Relaxed structures: VC

In VC at 3 GPa, every V atom was replaced by Mo, Hf or Ta. Each began in the structure of VC, and the atoms and the lattice relaxed at 3 GPa within its symmetry.

MoC (Fm-3m), at 3 GPa, relaxed in PBEsol (GPAW):
{"group": "Fm-3m", "cell": {"a": 4.317}, "sites": [["C", "4b", 0, 0, 0.5], ["Mo", "4a", 0, 0, 0]]}

HfC (Fm-3m), at 3 GPa, relaxed in PBEsol (GPAW):
{"group": "Fm-3m", "cell": {"a": 4.599}, "sites": [["C", "4b", 0, 0, 0.5], ["Hf", "4a", 0, 0, 0]]}

TaC (Fm-3m), at 3 GPa, relaxed in PBEsol (GPAW):
{"group": "Fm-3m", "cell": {"a": 4.431}, "sites": [["C", "4b", 0, 0, 0.5], ["Ta", "4a", 0, 0, 0]]}
